Relaxed structures from a DFT study of N on F's site in AlF3 (R-3c)

They can include metastable forms and reference structures, such as a clean host or a free molecule. Learned potentials proposed many of the starting structures, and made any amorphous part.

A periodic cell (Al16F47N, charge -2), relaxed in r2SCAN:
64
Lattice="-4.884 -8.4593 0 -9.768 0 0 -4.884 -2.8198 -8.323" pbc="T T T"
Al -17.082 -7.05 -8.322
Al -12.184 -7.015 -8.291
Al -14.612 -2.849 -8.298
Al -9.779 -2.835 -8.307
F -13.681 -4.084 -7.476
F -9.363 -9.805 -7.389
F -14.229 -9.88 -7.266
F -16.086 -8.128 -7.286
F -11.174 -8.097 -7.259
F -13.649 -7.436 -7.305
F -8.758 -7.359 -7.309
F -11.812 -5.622 -7.267
F -6.875 -5.642 -7.284
F -8.719 -3.896 -7.284
F -11.19 -3.179 -7.334
F -6.306 -3.157 -7.275
Al -14.663 -8.47 -6.213
Al -9.706 -8.485 -6.223
Al -7.298 -4.234 -6.237
Al -12.341 -4.088 -6.128
F -15.61 -9.502 -5.156
F -10.779 -9.516 -5.214
F -13.19 -8.789 -5.2
F -8.3 -8.559 -5.171
F -10.212 -7.053 -5.198
F -15.095 -7.05 -5.206
F -13.189 -5.537 -5.232
F -8.308 -5.312 -5.206
F -10.731 -4.599 -5.244
F -5.897 -4.588 -5.193
N -13.047 -2.815 -5.209
F -7.737 -2.821 -5.204
Al -12.336 -1.553 -4.28
Al -12.181 -9.869 -4.17
Al -14.594 -5.62 -4.182
Al -9.78 -5.632 -4.193
F -11.758 -8.461 -3.123
F -6.925 -8.48 -3.134
F -13.642 -6.743 -3.096
F -8.763 -6.667 -3.101
F -11.202 -5.975 -3.118
F -6.29 -6.004 -3.145
F -9.343 -4.224 -3.137
F -11.188 -2.469 -3.075
F -6.303 -2.487 -3.133
F -8.716 -1.748 -3.12
F -4.476 -4.294 -3.022
F -3.908 -1.561 -2.929
Al -12.198 -7.053 -2.083
Al -7.301 -7.089 -2.112
Al -9.78 -2.808 -2.098
Al -4.843 -2.794 -2.107
F -13.189 -8.13 -1.051
F -10.755 -7.376 -1.059
F -5.877 -7.436 -1.056
F -8.342 -3.194 -1.07
F -10.211 -1.393 -1.084
F -8.342 -8.09 -1.011
F -12.614 -5.642 -1.04
F -7.664 -5.642 -1.04
F -10.754 -3.907 -1.021
F -5.877 -3.846 -1.026
F -3.419 -3.154 -1.033
F -5.326 -1.43 -1

A periodic cell (Al16F47N, atomic moments summing to 1.3 μB), relaxed in r2SCAN:
64
Lattice="-4.884 -8.4593 0 -9.768 0 0 -4.884 -2.8198 -8.323" pbc="T T T"
F -14.25 -9.878 -7.271
F -11.19 -8.154 -7.305
F -16.084 -8.12 -7.278
F -13.634 -7.395 -7.28
F -8.765 -7.401 -7.298
F -11.747 -5.685 -7.315
F -6.91 -5.642 -7.283
F -13.66 -3.97 -7.348
F -8.756 -3.89 -7.281
F -11.215 -3.191 -7.319
F -6.314 -3.162 -7.283
F -9.314 -9.905 -7.241
Al -12.223 -4.308 -6.298
Al -14.653 -8.457 -6.236
Al -9.763 -8.462 -6.241
Al -7.326 -4.232 -6.242
F -15.656 -9.499 -5.169
F -10.769 -9.533 -5.198
F -13.211 -8.795 -5.205
F -8.335 -8.717 -5.171
F -15.093 -7.053 -5.193
F -10.205 -7.051 -5.213
F -13.224 -5.385 -5.238
F -8.328 -5.305 -5.198
F -10.774 -4.603 -5.235
F -5.887 -4.57 -5.208
N -12.615 -2.821 -5.202
F -7.745 -2.82 -5.204
Al -14.648 -5.642 -4.165
Al -9.77 -5.645 -4.169
Al -7.324 -1.411 -4.164
Al -7.337 -9.794 -4.106
F -4.429 -4.2 -3.165
F -11.792 -8.461 -3.122
F -6.863 -8.416 -3.089
F -13.648 -6.705 -3.111
F -8.75 -6.706 -3.124
F -11.202 -5.983 -3.128
F -6.306 -5.948 -3.1
F -9.365 -4.224 -3.132
F -11.211 -2.452 -3.087
F -6.31 -2.482 -3.127
F -8.753 -1.753 -3.123
F -3.888 -1.672 -3.056
Al -12.208 -7.051 -2.083
Al -7.322 -7.028 -2.064
Al -9.769 -2.817 -2.08
Al -4.881 -2.818 -2.083
F -10.772 -7.394 -1.051
F -5.894 -3.924 -1.076
F -10.201 -1.394 -1.061
F -13.223 -8.114 -1.04
F -8.334 -8.115 -1.035
F -5.893 -7.358 -1.007
F -12.622 -5.641 -1.042
F -7.783 -5.641 -1.041
F -10.769 -3.888 -1.03
F -8.333 -3.166 -1.045
F -3.453 -3.17 -1.044
F -5.316 -1.43 -1.022
Al -7.322 -4.254 -0.017
Al -12.207 -4.233 -0.001
Al -9.767 -0.006 -0.001
Al -4.887 -0.006 -0.002

A periodic cell (Al16F47N, charge +2), relaxed in r2SCAN:
64
Lattice="-4.884 -8.4593 0 -9.768 0 0 -4.884 -2.8198 -8.323" pbc="T T T"
Al -17.079 -7.057 -8.312
F -11.695 -5.601 -7.368
F -13.897 -4.124 -7.382
F -14.217 -9.868 -7.318
F -16.019 -8.085 -7.271
F -11.179 -8.12 -7.304
F -8.739 -7.47 -7.292
F -13.57 -7.313 -7.256
F -6.993 -5.634 -7.253
F -6.42 -3.168 -7.349
F -9.397 -9.991 -7.205
F -8.894 -3.852 -7.201
F -11.798 -2.371 -6.859
Al -12.655 -4.628 -6.373
Al -9.759 -8.489 -6.249
Al -14.595 -8.427 -6.24
Al -7.356 -4.228 -6.222
N -12.198 -2.939 -5.641
F -11.004 -3.885 -5.426
F -10.75 -9.477 -5.151
F -8.284 -8.876 -5.229
F -13.163 -8.781 -5.222
F -15.073 -7.048 -5.171
F -10.178 -6.984 -5.231
F -8.433 -5.261 -5.163
F -5.862 -4.605 -5.234
F -7.7 -2.818 -5.194
F -15.55 -9.479 -5.149
F -13.174 -5.507 -5.054
Al -16.981 -9.805 -4.134
Al -4.956 -5.688 -4.074
Al -7.311 -1.405 -4.148
Al -9.655 -5.815 -4
F -4.449 -4.239 -3.161
F -11.195 -2.539 -3.174
F -3.798 -1.807 -3.202
F -11.817 -8.466 -3.075
F -6.774 -8.431 -3.115
F -11.198 -6.027 -3.145
F -6.421 -5.899 -3.123
F -9.402 -4.308 -3.12
F -6.272 -2.449 -3.107
F -8.751 -1.804 -3.147
F -8.739 -6.912 -3.046
F -13.725 -6.739 -3.002
Al -7.236 -7.061 -2.069
Al -9.77 -2.831 -2.093
Al -4.846 -2.824 -2.1
Al -12.239 -7.088 -2.033
F -10.248 -1.358 -1.156
F -5.878 -3.917 -1.084
F -8.327 -3.185 -1.055
F -8.123 -8.223 -1.044
F -10.756 -7.46 -0.982
F -5.811 -7.266 -1.047
F -12.569 -5.667 -1.019
F -7.803 -5.703 -1.037
F -10.762 -3.851 -1.008
F -3.445 -3.184 -1.049
F -5.248 -1.394 -1.005
F -13.197 -8.166 -0.934
Al -9.551 -8.418 -0.115
Al -7.294 -4.296 -0.081
Al -4.974 -8.463 -0.049

A periodic cell (Al16F47N, charge +4), relaxed in r2SCAN:
64
Lattice="-4.884 -8.4593 0 -9.768 0 0 -4.884 -2.8198 -8.323" pbc="T T T"
Al -9.868 -11.235 -8.255
Al -14.541 -11.133 -8.257
Al -17.063 -7.052 -8.294
Al -12.1 -7.155 -8.219
F -11.229 -3.051 -7.468
F -11.583 -5.6 -7.418
F -15.994 -8.073 -7.268
F -8.703 -7.467 -7.259
F -6.96 -5.623 -7.261
F -13.578 -4.026 -7.313
F -9.227 -9.985 -7.184
F -14.134 -9.78 -7.249
F -11.119 -8.203 -7.238
F -13.54 -7.248 -7.158
F -8.833 -3.874 -7.24
F -6.318 -3.179 -7.213
Al -9.693 -8.487 -6.186
Al -14.611 -8.413 -6.2
Al -7.374 -4.245 -6.209
N -13.196 -4.014 -5.401
F -13.071 -5.336 -5.339
F -11.984 -3.6 -5.284
F -15.683 -9.536 -5.178
F -10.717 -9.527 -5.155
F -13.207 -8.768 -5.153
F -10.137 -7.015 -5.176
F -8.424 -5.266 -5.155
F -7.736 -2.829 -5.179
F -8.276 -8.83 -5.111
F -15.084 -7.066 -5.083
F -5.911 -4.677 -5.148
Al -12.182 -9.871 -4.182
Al -7.206 -9.594 -3.96
Al -9.606 -5.797 -3.994
Al -5.154 -5.76 -3.947
F -11.233 -5.888 -3.277
F -4.377 -4.285 -3.245
F -11.208 -2.455 -3.163
F -11.776 -8.443 -3.102
F -9.357 -4.257 -3.086
F -6.266 -2.498 -3.129
F -8.73 -1.761 -3.097
F -3.787 -1.781 -3.122
F -6.701 -8.307 -2.955
F -8.753 -6.876 -2.965
F -13.686 -6.708 -3.045
F -6.512 -5.838 -2.929
Al -12.116 -6.992 -2.142
Al -4.849 -2.894 -2.128
Al -9.791 -2.783 -2.104
Al -7.333 -7.015 -1.87
F -10.648 -7.361 -1.134
F -5.89 -3.986 -1.104
F -8.234 -8.238 -0.961
F -12.551 -5.692 -1.029
F -10.726 -3.82 -1.015
F -3.484 -3.193 -1.043
F -5.588 -1.446 -1.012
F -10.183 -1.34 -1.031
F -13.003 -8.44 -0.926
F -5.82 -7.239 -0.926
F -7.887 -5.621 -0.906
F -8.147 -2.832 -0.945
Al -7.223 -1.424 -0.114

A periodic cell (Al16F47N, charge -1, atomic moments summing to 0.6 μB), relaxed in r2SCAN:
64
Lattice="-4.884 -8.4593 0 -9.768 0 0 -4.884 -2.8198 -8.323" pbc="T T T"
Al -17.09 -7.053 -8.32
Al -12.203 -7.034 -8.31
Al -14.638 -2.843 -8.321
Al -9.783 -2.825 -8.31
F -13.657 -4.016 -7.434
F -14.235 -9.872 -7.272
F -9.335 -9.866 -7.31
F -16.088 -8.123 -7.282
F -11.184 -8.12 -7.284
F -13.647 -7.413 -7.29
F -8.767 -7.381 -7.303
F -11.799 -5.636 -7.275
F -6.896 -5.643 -7.282
F -8.743 -3.888 -7.281
F -11.211 -3.162 -7.318
F -6.31 -3.164 -7.281
Al -14.662 -8.463 -6.223
Al -9.743 -8.472 -6.235
Al -12.279 -4.177 -6.201
Al -7.314 -4.232 -6.239
F -15.636 -9.496 -5.168
F -10.78 -9.523 -5.21
F -13.203 -8.791 -5.202
F -8.32 -8.658 -5.189
F -10.207 -7.055 -5.206
F -15.091 -7.047 -5.199
F -13.207 -5.44 -5.217
F -8.321 -5.31 -5.204
F -10.755 -4.604 -5.234
F -5.899 -4.581 -5.196
N -12.906 -2.819 -5.203
F -7.744 -2.821 -5.203
Al -12.198 -9.869 -4.168
Al -14.629 -5.63 -4.17
Al -9.778 -5.638 -4.182
Al -2.509 -1.464 -4.204
F -11.779 -8.458 -3.125
F -6.913 -8.465 -3.128
F -13.651 -6.72 -3.103
F -8.762 -6.689 -3.117
F -11.204 -5.978 -3.122
F -6.3 -5.983 -3.12
F -9.35 -4.23 -3.131
F -4.452 -4.235 -3.098
F -11.208 -2.481 -3.087
F -6.307 -2.478 -3.127
F -8.74 -1.754 -3.123
F -3.885 -1.625 -2.97
Al -7.32 -7.068 -2.094
Al -12.207 -7.049 -2.085
Al -9.782 -2.817 -2.094
Al -4.868 -2.799 -2.085
F -13.217 -8.119 -1.059
F -10.77 -7.383 -1.055
F -8.346 -3.178 -1.058
F -10.218 -1.397 -1.08
F -8.347 -8.104 -1.024
F -5.893 -7.404 -1.036
F -12.625 -5.641 -1.041
F -7.717 -5.641 -1.041
F -10.768 -3.9 -1.026
F -5.892 -3.876 -1.046
F -3.446 -3.164 -1.026
F -5.333 -1.425 -1.002

A periodic cell (Al16F47N, charge +1, atomic moments summing to 0.7 μB), relaxed in r2SCAN:
64
Lattice="-4.884 -8.4593 0 -9.768 0 0 -4.884 -2.8198 -8.323" pbc="T T T"
F -11.732 -5.596 -7.411
F -14.234 -9.875 -7.308
F -16.041 -8.09 -7.278
F -11.186 -8.104 -7.301
F -8.752 -7.423 -7.299
F -13.603 -7.342 -7.28
F -6.963 -5.623 -7.296
F -13.703 -4.046 -7.284
F -6.367 -3.185 -7.314
F -9.375 -9.94 -7.24
F -8.873 -3.847 -7.22
F -11.779 -2.379 -6.77
Al -9.763 -8.477 -6.251
Al -14.611 -8.418 -6.241
Al -12.371 -4.545 -6.193
Al -7.342 -4.241 -6.222
N -12.374 -2.773 -5.534
F -10.825 -4.692 -5.282
F -10.756 -9.536 -5.191
F -13.159 -8.767 -5.235
F -8.297 -8.766 -5.225
F -10.187 -7.084 -5.194
F -15.116 -7.049 -5.177
F -8.352 -5.314 -5.199
F -5.872 -4.585 -5.221
F -7.731 -2.822 -5.201
F -15.538 -9.452 -5.126
F -13.237 -5.53 -5.123
Al -12.2 -9.865 -4.165
Al -17.027 -9.785 -4.172
Al -9.775 -5.686 -4.152
Al -4.943 -5.676 -4.108
F -9.396 -4.245 -3.162
F -4.428 -4.223 -3.18
F -11.215 -2.483 -3.152
F -3.839 -1.766 -3.191
F -11.801 -8.47 -3.093
F -6.841 -8.401 -3.141
F -8.756 -6.733 -3.094
F -11.204 -6.03 -3.095
F -6.374 -5.885 -3.104
F -6.292 -2.461 -3.113
F -8.756 -1.765 -3.146
F -13.715 -6.737 -3.031
Al -7.276 -7.024 -2.099
Al -9.777 -2.83 -2.111
Al -4.856 -2.821 -2.11
Al -12.237 -7.082 -2.049
F -8.191 -8.188 -1.089
F -5.875 -3.915 -1.091
F -8.333 -3.2 -1.089
F -3.446 -3.173 -1.067
F -10.199 -1.413 -1.076
F -13.197 -8.167 -0.972
F -10.791 -7.469 -0.955
F -5.85 -7.363 -1.049
F -12.604 -5.672 -1.014
F -7.777 -5.691 -1.015
F -10.781 -3.884 -1.049
F -5.266 -1.399 -0.996
Al -9.575 -8.416 -0.11
Al -7.307 -4.26 -0.065
Al -12.203 -4.236 -0.004
Al -0.024 -0.038 -0.002

A periodic cell (Al16F47N, charge +1, atomic moments summing to 2.1 μB), relaxed in r2SCAN:
64
Lattice="-4.884 -8.4593 0 -9.768 0 0 -4.884 -2.8198 -8.323" pbc="T T T"
F -11.633 -5.755 -7.361
F -14.241 -9.872 -7.282
F -11.189 -8.189 -7.329
F -16.066 -8.11 -7.287
F -13.611 -7.376 -7.261
F -8.744 -7.416 -7.271
F -6.915 -5.643 -7.285
F -13.589 -3.95 -7.324
F -8.756 -3.879 -7.285
F -6.277 -3.178 -7.269
F -9.3 -9.917 -7.22
F -11.217 -3.183 -7.244
Al -12.139 -4.442 -6.395
Al -14.647 -8.458 -6.25
Al -9.776 -8.458 -6.249
Al -7.325 -4.232 -6.246
F -13.207 -5.318 -5.258
F -15.722 -9.554 -5.212
F -10.771 -9.515 -5.198
F -13.246 -8.821 -5.193
F -15.084 -7.071 -5.176
F -10.2 -7.032 -5.229
F -8.368 -5.282 -5.22
F -5.884 -4.588 -5.212
F -10.845 -4.545 -5.184
N -13.094 -2.823 -5.202
F -7.723 -2.822 -5.203
F -8.326 -8.786 -5.143
Al -9.764 -5.645 -4.156
Al -4.892 -5.645 -4.157
Al -7.324 -1.411 -4.159
Al -7.255 -9.66 -4.009
F -8.721 -6.726 -3.152
F -4.416 -4.186 -3.185
F -11.214 -2.459 -3.163
F -11.8 -8.46 -3.121
F -13.633 -6.684 -3.128
F -11.177 -5.992 -3.112
F -6.311 -5.912 -3.083
F -9.357 -4.231 -3.124
F -6.281 -2.466 -3.131
F -8.753 -1.766 -3.118
F -3.826 -1.694 -3.089
F -6.749 -8.348 -3.043
Al -12.207 -7.05 -2.08
Al -9.757 -2.823 -2.077
Al -4.885 -2.831 -2.071
Al -7.321 -6.987 -2.039
F -13.239 -8.112 -1.05
F -8.325 -8.122 -1.054
F -5.896 -3.964 -1.105
F -10.791 -3.87 -1.059
F -10.196 -1.391 -1.065
F -10.787 -7.414 -1.028
F -5.904 -7.318 -0.969
F -12.622 -5.641 -1.041
F -7.854 -5.64 -1.042
F -8.329 -3.159 -1.023
F -3.464 -3.17 -1.039
F -5.312 -1.433 -1.017
Al -9.758 -8.46 -0.005
Al -4.886 -8.451 -0.011
Al -7.32 -4.294 -0.044
Al -12.207 -4.233 -0.002

A periodic cell (Al16F47N, charge +3, atomic moments summing to 0.8 μB), relaxed in r2SCAN:
64
Lattice="-4.884 -8.4593 0 -9.768 0 0 -4.884 -2.8198 -8.323" pbc="T T T"
Al -14.59 -11.149 -8.258
Al -12.149 -7.138 -8.255
Al -7.336 -7.033 -8.29
Al -5.031 -2.801 -8.252
F -11.656 -5.607 -7.432
F -13.703 -3.979 -7.415
F -11.28 -3.03 -7.422
F -14.187 -9.783 -7.25
F -16.043 -8.055 -7.255
F -6.979 -5.608 -7.254
F -9.304 -9.937 -7.241
F -11.17 -8.172 -7.247
F -8.741 -7.438 -7.244
F -13.602 -7.282 -7.24
F -8.865 -3.873 -7.234
F -6.409 -3.133 -7.239
Al -9.741 -8.487 -6.204
Al -14.641 -8.394 -6.208
Al -7.383 -4.227 -6.201
F -15.708 -9.506 -5.175
F -10.766 -9.529 -5.175
F -8.325 -8.888 -5.153
F -13.228 -8.762 -5.178
F -10.154 -7.028 -5.164
F -12.871 -5.307 -5.162
F -5.891 -4.599 -5.182
F -10.927 -4.408 -5.214
F -7.777 -2.82 -5.171
F -15.026 -6.995 -5.135
F -8.412 -5.263 -5.141
N -12.255 -4.078 -5.066
Al -12.217 -9.854 -4.18
Al -7.269 -9.658 -3.998
Al -9.667 -5.749 -4.015
Al -5.055 -5.662 -4.017
F -11.211 -5.913 -3.157
F -4.425 -4.231 -3.182
F -11.245 -2.489 -3.194
F -11.796 -8.432 -3.121
F -6.316 -2.471 -3.118
F -8.781 -1.738 -3.125
F -3.848 -1.741 -3.09
F -6.776 -8.35 -3.002
F -8.759 -6.831 -3.013
F -13.687 -6.684 -3.038
F -6.449 -5.882 -3.015
F -9.35 -4.245 -3.047
Al -12.164 -7.012 -2.103
Al -4.899 -2.868 -2.111
Al -9.825 -2.766 -2.108
Al -7.336 -7.014 -1.942
F -10.687 -7.36 -1.108
F -5.932 -3.973 -1.108
F -10.265 -1.311 -1.109
F -13.026 -8.387 -0.974
F -8.287 -8.197 -0.983
F -5.854 -7.266 -0.964
F -12.592 -5.678 -1.001
F -7.874 -5.613 -0.97
F -10.772 -3.796 -1.009
F -3.532 -3.156 -1.008
F -8.209 -2.816 -0.97
F -5.655 -1.429 -0.973
Al -7.335 -1.387 -0.023

A periodic cell (Al38F113N, charge -2), relaxed in r2SCAN:
152
Lattice="0 0 -12.4844 7.326 9.8692 4.1615 12.21 -1.4099 -4.1615" pbc="T T T"
F 12.607 0.059 -15.699
Al 12.275 1.383 -14.542
F 11.745 2.856 -13.555
F 6.316 0.344 -13.515
F 11.187 0.387 -13.522
F 8.752 1.063 -13.508
F 13.664 1.325 -13.473
Al 4.865 -0.012 -12.47
Al 9.799 0.002 -12.48
Al 12.206 4.216 -12.499
F 3.458 -0.389 -11.524
F 15.665 3.89 -11.453
F 12.628 5.636 -11.458
F 10.786 -1.063 -11.437
F 8.356 -0.351 -11.444
F 5.315 1.407 -11.447
F 10.178 1.421 -11.426
F 8.341 3.172 -11.421
F 13.21 3.175 -11.438
F 5.899 3.872 -11.439
F 10.779 3.897 -11.436
F 15.675 7.4 -11.445
F 18.109 8.12 -11.448
Al 4.869 2.795 -10.38
Al 9.777 2.838 -10.383
Al 14.662 2.765 -10.443
Al 12.211 7.038 -10.409
Al 17.122 7.055 -10.403
N 1.61 0.004 -9.366
F 6.932 0 -9.362
F 6.348 2.488 -9.368
F 11.207 2.48 -9.354
F 14.26 4.208 -9.381
F 4.488 4.257 -9.387
F 6.314 5.997 -9.362
F 11.206 5.98 -9.366
F 16.082 5.986 -9.379
F 8.753 6.697 -9.383
F 13.649 6.686 -9.381
F 11.832 8.462 -9.404
F 16.688 8.463 -9.362
F 11.735 -0.025 -9.287
F 3.914 1.794 -9.32
F 8.771 1.763 -9.343
F 13.639 1.762 -9.341
F 9.371 4.247 -9.342
Al 2.31 1.266 -8.436
Al 7.33 1.415 -8.314
Al 12.213 1.397 -8.319
Al 4.884 5.638 -8.325
Al 14.661 5.62 -8.343
Al 9.775 5.692 -8.283
Al 7.367 9.842 -8.293
F 8.299 8.597 -7.492
F 13.236 0.344 -7.277
F 8.359 0.351 -7.275
F 5.923 1.064 -7.268
F 10.787 1.09 -7.251
F 2.871 2.809 -7.291
F 7.751 2.821 -7.268
F 12.63 2.813 -7.277
F 5.898 4.57 -7.284
F 10.787 4.568 -7.277
F 15.678 4.566 -7.295
F 8.33 5.284 -7.284
F 13.232 5.282 -7.3
F 15.077 7.037 -7.296
F 5.297 7.052 -7.294
F 10.195 7.058 -7.273
F 13.25 8.797 -7.296
F 3.46 0.383 -7.205
F 0.977 1.273 -7.072
Al 0.042 0.031 -6.27
Al 4.865 0.004 -6.255
Al 9.789 -0.002 -6.229
Al 7.327 4.239 -6.226
Al 12.214 4.228 -6.244
Al 14.658 8.452 -6.249
Al 9.633 8.604 -6.129
F 8.78 7.139 -5.251
F 11.205 -0.364 -5.205
F 6.318 -0.349 -5.205
F 4.498 1.392 -5.157
F 9.356 1.4 -5.179
F 14.254 1.415 -5.214
F 6.325 3.143 -5.198
F 11.206 3.156 -5.199
F 3.885 3.881 -5.202
F 8.761 3.869 -5.187
F 13.663 3.885 -5.226
F 6.866 5.602 -5.169
F 11.821 5.614 -5.188
F 16.684 5.648 -5.221
F 13.674 7.38 -5.198
F 18.535 7.416 -5.197
F 6.301 8.077 -5.2
F 11.24 8.078 -5.245
F 16.093 8.116 -5.213
Al 4.89 2.817 -4.162
Al 14.657 2.818 -4.164
Al 7.389 7.079 -4.184
Al 12.193 7.073 -4.187
Al 17.115 7.056 -4.177
Al 9.788 2.811 -4.142
F 13.214 2.508 -3.154
F 2.882 -0.003 -3.12
F 7.743 -0.002 -3.115
F 5.906 1.762 -3.102
F 10.797 1.763 -3.105
F 3.458 2.482 -3.122
F 8.347 2.47 -3.104
F 5.311 4.219 -3.113
F 10.19 4.23 -3.112
F 15.079 4.24 -3.135
F 8.322 5.953 -3.087
F 13.228 5.999 -3.13
F 5.913 6.693 -3.133
F 10.787 6.698 -3.115
F 15.678 6.706 -3.134
F 12.643 8.457 -3.117
F 17.506 8.461 -3.121
F 7.722 8.405 -3.029
Al 2.455 1.404 -2.077
Al 7.33 1.405 -2.064
Al 4.906 5.648 -2.096
Al 9.766 5.645 -2.081
Al 14.652 5.643 -2.096
F 1.44 0.341 -1.064
F 3.902 1.082 -1.064
F 13.638 4.582 -1.052
F 6.919 2.82 -1.028
F 3.882 4.589 -1.047
F 8.767 4.567 -1.018
F 6.319 5.291 -1.035
F 11.195 5.314 -1.031
F 16.08 5.304 -1.048
F 9.353 7.047 -1.031
F 14.247 7.051 -1.049
F 11.225 8.777 -1.018
F 16.085 8.802 -1.04
F 8.766 9.532 -1.014
Al 7.326 4.23 0.015
Al 9.777 8.463 -0.004
Al 14.657 8.46 -0.004
F 3.467 3.174 1.027
F 7.737 5.643 1.044
F 5.898 7.373 1.012
F 10.779 7.382 1.041
F 8.348 8.114 1.037
F 13.232 8.097 1.026
Al 7.324 7.067 2.083
F 6.85 8.492 3.046

A periodic cell (Al38F113N, atomic moments summing to 1.3 μB), relaxed in r2SCAN:
152
Lattice="0 0 -12.4844 7.326 9.8692 4.1615 12.21 -1.4099 -4.1615" pbc="T T T"
F 12.65 -0.024 -15.576
Al 12.212 1.418 -14.563
F 6.319 0.344 -13.52
F 11.209 0.343 -13.52
F 8.761 1.065 -13.525
F 13.634 1.157 -13.49
F 11.77 2.834 -13.535
Al 4.885 -0.007 -12.488
Al 9.772 -0.003 -12.486
Al 12.21 4.231 -12.488
F 3.447 -0.389 -11.486
F 8.34 3.15 -11.453
F 12.639 5.64 -11.452
F 10.784 -1.069 -11.444
F 8.342 -0.34 -11.443
F 5.281 1.399 -11.429
F 10.197 1.403 -11.447
F 3.453 3.166 -11.44
F 13.226 3.172 -11.439
F 5.898 3.881 -11.446
F 10.782 3.884 -11.443
F 15.666 3.917 -11.429
F 15.668 7.39 -11.445
F 18.111 8.117 -11.445
Al 12.211 -1.402 -10.396
Al 4.884 2.825 -10.397
Al 9.77 2.806 -10.412
Al 14.652 2.855 -10.379
Al 12.214 7.043 -10.41
Al 17.099 7.05 -10.404
N 2.03 0 -9.363
F 6.905 0 -9.361
F 8.759 1.741 -9.368
F 13.639 1.765 -9.357
F 6.322 2.481 -9.366
F 11.197 2.473 -9.363
F 4.467 4.245 -9.365
F 9.336 4.209 -9.376
F 6.316 5.986 -9.363
F 11.2 5.955 -9.389
F 16.086 5.986 -9.36
F 8.757 6.694 -9.371
F 13.642 6.712 -9.36
F 11.8 8.452 -9.375
F 16.682 8.459 -9.364
F 11.773 -0.01 -9.334
F 3.873 1.797 -9.329
F 14.222 4.25 -9.35
Al 7.328 1.409 -8.323
Al 12.21 1.409 -8.318
Al 2.428 1.494 -8.265
Al 4.885 5.648 -8.32
Al 9.769 5.604 -8.348
Al 14.655 5.653 -8.312
F 8.321 8.724 -7.351
F 8.342 0.34 -7.283
F 13.227 0.343 -7.283
F 5.899 1.07 -7.281
F 10.782 1.076 -7.271
F 7.747 2.818 -7.283
F 12.638 2.818 -7.281
F 10.784 4.544 -7.299
F 5.894 4.572 -7.284
F 15.669 4.579 -7.281
F 8.341 5.287 -7.289
F 13.222 5.305 -7.275
F 10.215 6.998 -7.318
F 5.314 7.054 -7.283
F 15.078 7.056 -7.278
F 13.227 8.8 -7.283
F 3.447 0.39 -7.24
F 0.993 1.145 -7.214
F 2.89 2.871 -7.247
Al 9.754 8.376 -6.3
Al 4.885 0.009 -6.237
Al 9.772 0.001 -6.24
Al 7.324 4.228 -6.242
Al 12.212 4.224 -6.243
Al 14.655 8.463 -6.238
F 6.319 -0.344 -5.206
F 11.204 -0.333 -5.193
F 4.474 1.419 -5.189
F 9.345 1.409 -5.2
F 14.239 1.41 -5.202
F 6.314 3.16 -5.202
F 11.199 3.157 -5.203
F 3.873 3.915 -5.176
F 8.756 3.888 -5.201
F 13.645 3.886 -5.205
F 6.887 5.626 -5.194
F 11.792 5.625 -5.198
F 16.673 5.643 -5.202
F 8.753 7.303 -5.236
F 13.648 7.39 -5.198
F 18.529 7.384 -5.211
F 6.326 8.115 -5.207
F 11.2 8.073 -5.236
F 16.088 8.123 -5.199
Al 4.888 2.829 -4.154
Al 9.77 2.817 -4.162
Al 14.655 2.82 -4.163
Al 7.33 7.041 -4.165
Al 12.21 7.046 -4.166
Al 17.098 7.051 -4.162
F 7.766 8.483 -3.151
F 2.862 0 -3.121
F 7.746 -0.001 -3.121
F 10.785 1.742 -3.126
F 5.9 1.757 -3.117
F 3.457 2.483 -3.117
F 8.343 2.476 -3.119
F 13.217 2.474 -3.133
F 5.313 4.236 -3.113
F 10.187 4.228 -3.121
F 15.069 4.231 -3.122
F 8.334 5.985 -3.111
F 13.223 5.987 -3.12
F 5.903 6.719 -3.115
F 10.778 6.704 -3.125
F 15.667 6.709 -3.122
F 12.607 8.471 -3.134
F 17.521 8.46 -3.12
Al 2.447 1.411 -2.081
Al 7.329 1.409 -2.08
Al 4.889 5.646 -2.077
Al 9.77 5.639 -2.08
Al 14.654 5.641 -2.082
F 1.432 0.347 -1.04
F 3.879 1.066 -1.045
F 6.909 2.819 -1.042
F 3.876 4.575 -1.039
F 8.76 4.57 -1.04
F 13.641 4.569 -1.045
F 6.317 5.3 -1.037
F 11.2 5.304 -1.04
F 16.084 5.304 -1.04
F 9.353 7.05 -1.041
F 14.235 7.051 -1.043
F 11.205 8.804 -1.035
F 16.088 8.8 -1.04
F 8.757 9.523 -1.041
Al 7.329 4.226 -0.002
Al 9.772 8.458 -0.001
Al 14.656 8.458 -0.002
F 7.746 5.633 1.041
F 5.898 7.385 1.029
F 10.783 7.389 1.037
F 8.343 8.113 1.038
F 13.227 8.113 1.036
Al 7.326 7.048 2.074
F 6.892 8.469 3.091
Al 7.328 9.861 4.153
